Relaxed structures: GeScInTe4

The Ge and In atoms of GeScInTe4 were arranged in different patterns on the sites that they share. All patterns used one cell of 14 atoms with 4 of these sites, and the atoms and the lattice relaxed.

GeScInTe4 (F222), relaxed in PBE (GPAW):
{"group": "F222", "cell": {"a": 8.397, "b": 8.405, "c": 12.14}, "sites": [["Ge", "4a", 0, 0, 0], ["In", "4b", 0, 0, 0.5], ["Sc", "4d", 0.25, 0.25, 0.75], ["Te", "8g", 0, 0, 0.2429], ["Te", "8h", 0.25, 0.25, 0.5085]]}
